Relaxed structures: RbO

Superlattices of RbO and CsO were built with (001) interfaces. Each has n planes of Rb and then n of Cs, and n was varied. Each stands free: its atoms and lattice relaxed, so the two kinds of layer share one in-plane lattice. The two pure crystals are given unstrained, in the same structure.

CsRbO2 (Pmmn), 3 + 3 superlattice, relaxed in PBEsol (VASP):
{"group": "Pmmn", "origin": 2, "cell": {"a": 4.229, "b": 6.158, "c": 21.667}, "sites": [["Cs", "2a", 0.25, 0.25, 0.0014], ["Cs", "2a", 0.25, 0.25, 0.1723], ["Cs", "2a", 0.25, 0.25, 0.824], ["O", "4e", 0.25, 0.6277, 0.5797], ["O", "4e", 0.25, 0.6284, 0.2616], ["O", "4e", 0.25, 0.629, 0.913], ["Rb", "2a", 0.25, 0.25, 0.3424], ["Rb", "2a", 0.25, 0.25, 0.4979], ["Rb", "2a", 0.25, 0.25, 0.661]]}
